Relaxed structures: Mg3P2

In Mg3P2, every Mg atom was replaced by Sr or Ba. Each began in the structure of Mg3P2, and the atoms and the lattice relaxed within its symmetry.

Mg3P2 (P-3m1), relaxed in BEEF-vdW (VASP):
{"group": "P-3m1", "cell": {"a": 4.158, "c": 6.563}, "sites": [["Mg", "1a", 0, 0, 0], ["Mg", "2d", "1/3", "2/3", 0.3558], ["P", "2d", "1/3", "2/3", 0.7654]]}

Mg3P2 (P-3m1), relaxed in LDA (SIESTA):
{"group": "P-3m1", "cell": {"a": 4.128, "c": 6.443}, "sites": [["Mg", "1a", 0, 0, 0], ["Mg", "2d", "1/3", "2/3", 0.3554], ["P", "2d", "1/3", "2/3", 0.7692]]}

Sr3P2 (P-3m1), relaxed in LDA (SIESTA):
{"group": "P-3m1", "cell": {"a": 5.051, "c": 6.507}, "sites": [["P", "2d", "1/3", "2/3", 0.7848], ["Sr", "1a", 0, 0, 0], ["Sr", "2d", "1/3", "2/3", 0.313]]}

Ba3P2 (P-3m1), unstable to distortion according to a learned potential, relaxed in BEEF-vdW (VASP):
{"group": "P-3m1", "cell": {"a": 5.447, "c": 7.082}, "sites": [["Ba", "1a", 0, 0, 0], ["Ba", "2d", "1/3", "2/3", 0.3101], ["P", "2d", "1/3", "2/3", 0.7817]]}
